Computed properties of SrLaIr2P2 (P-3m1)

This crystal was modelled from SrLaPt2P2 (P-3m1) by replacing Pt by Ir.

The geometry is from r2SCAN (our DFT code, 500 eV cutoff) under symmetry constraints. Single-point runs followed with RPA@r2SCAN (VASP). Values from the hybrid HSE06 (our DFT code) and PBEsol (our DFT code) follow a separate relaxation.

Computing times, on virtual CPUs of a shared AMD EPYC server
Method | k-points | One run
r2SCAN (our DFT code) | 11×11×5 | 47 s on 1 CPU
PBEsol (our DFT code) | 11×11×5 | 29 s on 1 CPU
SCAN (GPAW) | 11×11×5 | not given
HSE06 (our DFT code) | 9×9×4 | 57 s on 4 CPUs
RPA@r2SCAN (VASP) | n/a | not given
One run is the wall time to compute the 6-atom cell from scratch, at fixed geometry with those k-points, plus any analysis of its bands, orbitals and charges, which differs between methods. The RPA's time for a cell covers about twenty starts of its program, on the primitive cell and several k-meshes, which count as one run.

The formation energy's elemental references include orthorhombic P. The RPA's numerical error is about 5 meV per atom in a crystal with a clear gap and 15 in one without, or at times three times that, so it doesn't resolve smaller differences. HSE06 tends to make a metal's bands too wide and its moments too large, so a GGA is often nearer to measurement. The density of states is a broadened average over interpolated bands, and can be 20% or more from the value at the Fermi level itself.

Property | r2SCAN | HSE06 | PBEsol | RPA@r2SCAN
Formation energy (eV/atom) | −1.138 | −1.093 | −1.004 | −0.967
Volume per atom (Å³) | 21.26 | 21.12 | 20.71 | n/a
Bulk modulus (GPa) | n/a | 115 | 115 | n/a
Density of states at E_F (states/eV per atom) | 0.74 | 0.65 | 0.81 | n/a
Shear modulus (GPa) | n/a | 41 | 39 | n/a
Debye temperature from elasticity (K) | n/a | 261 | 253 | n/a
Highest phonon at Γ (cm⁻¹) | 330 | 334 | 342 | n/a

It has no band gap in r2SCAN, and the states at the Fermi level are mainly Ir d and P p. It has none in HSE06 either.

At 0 K, r2SCAN finds no imaginary vibration at the zone centre.

data_SrLaIr2P2
_symmetry_space_group_name_H-M 'P-3m1'
_symmetry_Int_Tables_number 164
_cell_length_a 4.035
_cell_length_b 4.035
_cell_length_c 9.048
_cell_angle_alpha 90
_cell_angle_beta 90
_cell_angle_gamma 120
loop_
_atom_site_label
_atom_site_fract_x
_atom_site_fract_y
_atom_site_fract_z
P1 0.6667 0.3333 0.2471
Sr1 0 0 0
La1 0 0 0.5
Ir1 0.3333 0.6667 0.2656